Relaxed structures: Li2PdAl

In Li2PdAl, every Al atom was replaced by Ga or In. Each began in the structure of Li2PdAl, and the atoms and the lattice relaxed within its symmetry.

Li2PdAl (F-43m), relaxed in PBE (VASP):
{"group": "F-43m", "cell": {"a": 6.101}, "sites": [["Al", "4a", 0, 0, 0], ["Li", "4b", 0, 0, 0.5], ["Li", "4c", 0.25, 0.25, 0.25], ["Pd", "4d", 0.25, 0.25, 0.75]]}

Li2PdGa (F-43m), relaxed in PBE (VASP):
{"group": "F-43m", "cell": {"a": 6.1}, "sites": [["Ga", "4a", 0, 0, 0], ["Li", "4b", 0, 0, 0.5], ["Li", "4c", 0.25, 0.25, 0.25], ["Pd", "4d", 0.25, 0.25, 0.75]]}

Li2PdIn (F-43m), relaxed in PBE (VASP):
{"group": "F-43m", "cell": {"a": 6.408}, "sites": [["In", "4a", 0, 0, 0], ["Li", "4b", 0, 0, 0.5], ["Li", "4c", 0.25, 0.25, 0.25], ["Pd", "4d", 0.25, 0.25, 0.75]]}

Li2PdIn (F-43m), held on the lattice of Li2PdAl, relaxed in PBE (VASP):
{"group": "F-43m", "cell": {"a": 6.101}, "sites": [["In", "4a", 0, 0, 0], ["Li", "4b", 0, 0, 0.5], ["Li", "4c", 0.25, 0.25, 0.25], ["Pd", "4d", 0.25, 0.25, 0.75]]}
